Relaxed structures: Bi2Se2Te

Shear strain was applied to Bi2Se2Te between [1-100] and [11-20]. The strain is the decrease of the right angle between them, in hundredths of a radian. Only the atoms relaxed in the strained cells.

Bi2Se2Te (R-3m), relaxed in optB86b-vdW (VASP):
{"group": "R-3m", "cell": {"a": 4.254, "c": 29.342}, "sites": [["Bi", "6c", 0, 0, 0.4056], ["Se", "6c", 0, 0, 0.2088], ["Te", "3a", 0, 0, 0]]}

Bi2Se2Te (R-3m), relaxed in LDA (SIESTA):
{"group": "R-3m", "cell": {"a": 4.212, "c": 28.343}, "sites": [["Bi", "6c", 0, 0, 0.4068], ["Se", "6c", 0, 0, 0.2055], ["Te", "3a", 0, 0, 0]]}

Bi2Se2Te (R-3m), +1.2% shear strain between [1-100] and [11-20], relaxed in r2SCAN+D3(BJ) (our DFT code):
{"group": "P-1", "cell": {"a": 4.211, "b": 4.233, "c": 10.231, "alpha": 78.15, "beta": 78.17, "gamma": 60.52}, "sites": [["Bi", "2i", 0.4042, 0.407, 0.7871], ["Se", "2i", 0.212, 0.2081, 0.3641], ["Te", "1a", 0, 0, 0]]}

Bi2Se2Te (R-3m), +1.2% shear strain between [1-100] and [11-20], relaxed in rVV10 (our DFT code):
{"group": "P-1", "cell": {"a": 4.305, "b": 4.327, "c": 10.137, "alpha": 77.76, "beta": 77.79, "gamma": 60.52}, "sites": [["Bi", "2i", 0.4061, 0.4082, 0.7813], ["Se", "2i", 0.2085, 0.2053, 0.3748], ["Te", "1a", 0, 0, 0]]}

Bi2Se2Te (R-3m), +1.2% shear strain between [1-100] and [11-20], relaxed in r2SCAN+rVV10 (our DFT code):
{"group": "P-1", "cell": {"a": 4.212, "b": 4.234, "c": 10.228, "alpha": 78.14, "beta": 78.16, "gamma": 60.52}, "sites": [["Bi", "2i", 0.4043, 0.4071, 0.7868], ["Se", "2i", 0.2118, 0.2079, 0.3647], ["Te", "1a", 0, 0, 0]]}

Bi2Se2Te (R-3m), +1.2% shear strain between [1-100] and [11-20], relaxed in HSE06+D3(BJ) (our DFT code):
{"group": "P-1", "cell": {"a": 4.151, "b": 4.173, "c": 9.876, "alpha": 77.89, "beta": 77.91, "gamma": 60.52}, "sites": [["Bi", "2i", 0.4058, 0.4082, 0.7823], ["Se", "2i", 0.2087, 0.2052, 0.374], ["Te", "1a", 0, 0, 0]]}

Bi2Se2Te (R-3m), +2.4% shear strain between [1-100] and [11-20], relaxed in r2SCAN+D3(BJ) (our DFT code):
{"group": "P-1", "cell": {"a": 4.189, "b": 4.233, "c": 10.228, "alpha": 78.23, "beta": 78.27, "gamma": 61.03}, "sites": [["Bi", "2i", 0.4043, 0.4097, 0.7871], ["Se", "2i", 0.2118, 0.2043, 0.3641], ["Te", "1a", 0, 0, 0]]}

Bi2Se2Te (R-3m), +2.4% shear strain between [1-100] and [11-20], relaxed in rVV10 (our DFT code):
{"group": "P-1", "cell": {"a": 4.282, "b": 4.327, "c": 10.134, "alpha": 77.85, "beta": 77.89, "gamma": 61.03}, "sites": [["Bi", "2i", 0.4061, 0.4101, 0.7814], ["Se", "2i", 0.2084, 0.2023, 0.3747], ["Te", "1a", 0, 0, 0]]}

Bi2Se2Te (R-3m), +2.4% shear strain between [1-100] and [11-20], relaxed in r2SCAN+rVV10 (our DFT code):
{"group": "P-1", "cell": {"a": 4.19, "b": 4.234, "c": 10.225, "alpha": 78.22, "beta": 78.26, "gamma": 61.03}, "sites": [["Bi", "2i", 0.4043, 0.4097, 0.7869], ["Se", "2i", 0.2117, 0.2041, 0.3647], ["Te", "1a", 0, 0, 0]]}

Bi2Se2Te (R-3m), +2.4% shear strain between [1-100] and [11-20], relaxed in HSE06+D3(BJ) (our DFT code):
{"group": "P-1", "cell": {"a": 4.129, "b": 4.173, "c": 9.873, "alpha": 77.97, "beta": 78.02, "gamma": 61.03}, "sites": [["Bi", "2i", 0.4057, 0.4105, 0.7823], ["Se", "2i", 0.2087, 0.2019, 0.3739], ["Te", "1a", 0, 0, 0]]}

Bi2Se2Te (R-3m), +3.6% shear strain between [1-100] and [11-20], relaxed in r2SCAN+D3(BJ) (our DFT code):
{"group": "P-1", "cell": {"a": 4.167, "b": 4.233, "c": 10.225, "alpha": 78.31, "beta": 78.37, "gamma": 61.56}, "sites": [["Bi", "2i", 0.404, 0.4124, 0.7871], ["Se", "2i", 0.2118, 0.2005, 0.364], ["Te", "1a", 0, 0, 0]]}

Bi2Se2Te (R-3m), +3.6% shear strain between [1-100] and [11-20], relaxed in rVV10 (our DFT code):
{"group": "P-1", "cell": {"a": 4.26, "b": 4.328, "c": 10.131, "alpha": 77.93, "beta": 78.0, "gamma": 61.56}, "sites": [["Bi", "2i", 0.406, 0.412, 0.7814], ["Se", "2i", 0.2084, 0.1992, 0.3747], ["Te", "1a", 0, 0, 0]]}

Bi2Se2Te (R-3m), +3.6% shear strain between [1-100] and [11-20], relaxed in optB86b-vdW (VASP):
{"group": "P-1", "cell": {"a": 4.188, "b": 4.255, "c": 10.075, "alpha": 78.07, "beta": 78.13, "gamma": 61.56}, "sites": [["Bi", "2i", 0.4052, 0.412, 0.7834], ["Se", "2i", 0.2089, 0.1986, 0.3734], ["Te", "1a", 0, 0, 0]]}

Bi2Se2Te (R-3m), +3.6% shear strain between [1-100] and [11-20], relaxed in r2SCAN+rVV10 (our DFT code):
{"group": "P-1", "cell": {"a": 4.168, "b": 4.235, "c": 10.222, "alpha": 78.3, "beta": 78.36, "gamma": 61.56}, "sites": [["Bi", "2i", 0.4041, 0.4125, 0.7869], ["Se", "2i", 0.2116, 0.2003, 0.3646], ["Te", "1a", 0, 0, 0]]}

Bi2Se2Te (R-3m), +3.6% shear strain between [1-100] and [11-20], relaxed in HSE06+D3(BJ) (our DFT code):
{"group": "P-1", "cell": {"a": 4.108, "b": 4.173, "c": 9.87, "alpha": 78.05, "beta": 78.12, "gamma": 61.56}, "sites": [["Bi", "2i", 0.4056, 0.4128, 0.7824], ["Se", "2i", 0.2086, 0.1985, 0.3738], ["Te", "1a", 0, 0, 0]]}

Bi2Se2Te (R-3m), +3.6% shear strain between [1-100] and [11-20], relaxed in LDA (SIESTA):
{"group": "P-1", "cell": {"a": 4.147, "b": 4.213, "c": 9.746, "alpha": 77.78, "beta": 77.85, "gamma": 61.56}, "sites": [["Bi", "2i", 0.4066, 0.412, 0.7795], ["Se", "2i", 0.2056, 0.1964, 0.3832], ["Te", "1a", 0, 0, 0]]}
